CuAlNBr (Cc)

This crystal was modelled from CuInNBr (Cc; itself made from CuInSe2 by substitution) by replacing In by Al.

Method
Structure relaxed by PBE in the program VASP. Also run on that structure: the hybrid HSE06 (VASP). Relaxed separately: the machine-learned potential PET-OMat-S.

Computing times, on virtual CPUs of a shared server
Method | k-points | One run
PBE (VASP) | 6×6×6 | 2.3 min on 2 CPUs
HSE06 (VASP) | 3×3×3 | 5.4 min on 4 CPUs
PET-OMat-S | n/a | under 1 s on 1 CPU
One run is the wall time to compute the 8-atom cell from scratch, at fixed geometry with those k-points, plus any analysis of its bands, orbitals and charges, which differs between methods.

The formation energy's elemental references include the Br2 molecule. In PBE, the valence edge lies off the points of symmetry and was only roughly located, which at times puts the hole mass 10% or more off.

Structure
The crystal is monoclinic (Cc). Its primitive cell in extended XYZ format, in Å:
8
Lattice="4.0247 -3.8939 0.0366 4.0247 3.8939 0.0366 -4.0272 0 4.4639" pbc="T T T"
N 1.041 0.77 1.151
N -0.972 -0.77 3.383
Cu 3.885 -2.039 0.135
Cu 1.871 2.039 2.367
Br 4.694 1.116 1.087
Br 2.68 -1.116 3.319
Al -1.574 0.586 4.45
Al 0.44 -0.586 2.218

Al has 2 Br at 2.49 to 2.55 and 2 N at 1.83 to 1.84 Å.

Stability
At 0 K, PET-OMat-S finds no imaginary vibration in a supercell of 64 atoms.

Properties
Property | Method and value
Band gap (eV) | PBE gives 1.83, HSE06 gives 3.19
Formation energy (eV/atom) | PBE gives −0.559, PET-OMat-S gives −0.602
Volume per atom (Å³) | PBE gives 17.63, PET-OMat-S gives 17.47
Bulk modulus (GPa) | PET-OMat-S gives 56
Harmonic-mean electron mass (m_e) | PBE gives 0.681
Harmonic-mean hole mass (m_e) | PBE gives 2.42

In PBE the gap is indirect; the valence edge is mainly Cu d. In Quantum ESPRESSO, PBE gives a harmonic-mean electron mass of 0.743 m_e. Local-orbital PBEsol in the program SIESTA disagrees on the harmonic-mean electron mass, giving 0.405 m_e.